Relaxed structures: MgIn2SiN4

Biaxial strain was applied to MgIn2SiN4 in the (001) plane. Positive strain is tensile. Indices refer to the conventional cell of the ordered crystal (I-42m). The atoms and the rest of the lattice relaxed, so that the only stress is the imposed one.

MgIn2SiN4 (I-42m), relaxed in HSE06 (VASP):
{"group": "I-42m", "cell": {"a": 4.782, "c": 9.003}, "sites": [["In", "4d", 0, 0.5, 0.25], ["Mg", "2a", 0, 0, 0], ["N", "8i", 0.2183, 0.2183, 0.6068], ["Si", "2b", 0, 0, 0.5]]}

MgIn2SiN4 (I-42m), +0.8% biaxial strain in the (001) plane, relaxed in HSE06 (VASP):
{"group": "I-42m", "cell": {"a": 4.82, "c": 8.905}, "sites": [["In", "4d", 0, 0.5, 0.25], ["Mg", "2a", 0, 0, 0], ["N", "8i", 0.2179, 0.2179, 0.6067], ["Si", "2b", 0, 0, 0.5]]}

MgIn2SiN4 (I-42m), +0.8% biaxial strain in the (001) plane, relaxed in PBEsol (VASP):
{"group": "I-42m", "cell": {"a": 4.828, "c": 8.902}, "sites": [["In", "4d", 0, 0.5, 0.25], ["Mg", "2a", 0, 0, 0], ["N", "8i", 0.2191, 0.2191, 0.6063], ["Si", "2b", 0, 0, 0.5]]}

MgIn2SiN4 (I-42m), +0.8% biaxial strain in the (001) plane, relaxed in r2SCAN (VASP):
{"group": "I-42m", "cell": {"a": 4.824, "c": 8.945}, "sites": [["In", "4d", 0, 0.5, 0.25], ["Mg", "2a", 0, 0, 0], ["N", "8i", 0.2185, 0.2185, 0.6059], ["Si", "2b", 0, 0, 0.5]]}

MgIn2SiN4 (I-42m), +1.6% biaxial strain in the (001) plane, relaxed in HSE06 (VASP):
{"group": "I-42m", "cell": {"a": 4.858, "c": 8.81}, "sites": [["In", "4d", 0, 0.5, 0.25], ["Mg", "2a", 0, 0, 0], ["N", "8i", 0.2175, 0.2175, 0.6067], ["Si", "2b", 0, 0, 0.5]]}

MgIn2SiN4 (I-42m), +1.6% biaxial strain in the (001) plane, relaxed in PBEsol (VASP):
{"group": "I-42m", "cell": {"a": 4.866, "c": 8.797}, "sites": [["In", "4d", 0, 0.5, 0.25], ["Mg", "2a", 0, 0, 0], ["N", "8i", 0.2187, 0.2187, 0.6062], ["Si", "2b", 0, 0, 0.5]]}

MgIn2SiN4 (I-42m), +1.6% biaxial strain in the (001) plane, relaxed in r2SCAN (VASP):
{"group": "I-42m", "cell": {"a": 4.862, "c": 8.844}, "sites": [["In", "4d", 0, 0.5, 0.25], ["Mg", "2a", 0, 0, 0], ["N", "8i", 0.2181, 0.2181, 0.6059], ["Si", "2b", 0, 0, 0.5]]}

MgIn2SiN4 (I-42m), +2.4% biaxial strain in the (001) plane, relaxed in HSE06 (VASP):
{"group": "I-42m", "cell": {"a": 4.896, "c": 8.708}, "sites": [["In", "4d", 0, 0.5, 0.25], ["Mg", "2a", 0, 0, 0], ["N", "8i", 0.2171, 0.2171, 0.6067], ["Si", "2b", 0, 0, 0.5]]}

MgIn2SiN4 (I-42m), +2.4% biaxial strain in the (001) plane, relaxed in PBEsol (VASP):
{"group": "I-42m", "cell": {"a": 4.905, "c": 8.69}, "sites": [["In", "4d", 0, 0.5, 0.25], ["Mg", "2a", 0, 0, 0], ["N", "8i", 0.2184, 0.2184, 0.6061], ["Si", "2b", 0, 0, 0.5]]}

MgIn2SiN4 (I-42m), +2.4% biaxial strain in the (001) plane, relaxed in r2SCAN (VASP):
{"group": "I-42m", "cell": {"a": 4.9, "c": 8.74}, "sites": [["In", "4d", 0, 0.5, 0.25], ["Mg", "2a", 0, 0, 0], ["N", "8i", 0.2177, 0.2177, 0.6058], ["Si", "2b", 0, 0, 0.5]]}

MgIn2SiN4 (I-42m), +2.4% biaxial strain in the (001) plane, other dimensions held, relaxed in HSE06 (VASP):
{"group": "I-42m", "cell": {"a": 4.896, "c": 9.002}, "sites": [["In", "4d", 0, 0.5, 0.25], ["Mg", "2a", 0, 0, 0], ["N", "8i", 0.2162, 0.2162, 0.6073], ["Si", "2b", 0, 0, 0.5]]}

MgIn2SiN4 (I-42m), +2.4% biaxial strain in the (001) plane, other dimensions held, relaxed in PBEsol (VASP):
{"group": "I-42m", "cell": {"a": 4.905, "c": 9.004}, "sites": [["In", "4d", 0, 0.5, 0.25], ["Mg", "2a", 0, 0, 0], ["N", "8i", 0.2173, 0.2173, 0.6068], ["Si", "2b", 0, 0, 0.5]]}

MgIn2SiN4 (I-42m), +2.4% biaxial strain in the (001) plane, other dimensions held, relaxed in r2SCAN (VASP):
{"group": "I-42m", "cell": {"a": 4.9, "c": 9.045}, "sites": [["In", "4d", 0, 0.5, 0.25], ["Mg", "2a", 0, 0, 0], ["N", "8i", 0.2167, 0.2167, 0.6064], ["Si", "2b", 0, 0, 0.5]]}
